Relaxed structures: CoNi2Cu

In CoNi2Cu, every Cu atom was replaced by Fe or Pd. Each began in the structure of CoNi2Cu, and the atoms and the lattice relaxed within its symmetry.

CoNi2Pd (I-4m2), held on the lattice of CoNi2Cu, spin-polarized, relaxed in PBEsol (VASP):
{"group": "I-4m2", "cell": {"a": 3.463, "c": 7.078}, "sites": [["Co", "2a", 0, 0, 0], ["Ni", "2b", 0, 0, 0.5], ["Ni", "2d", 0, 0.5, 0.75], ["Pd", "2c", 0, 0.5, 0.25]]}
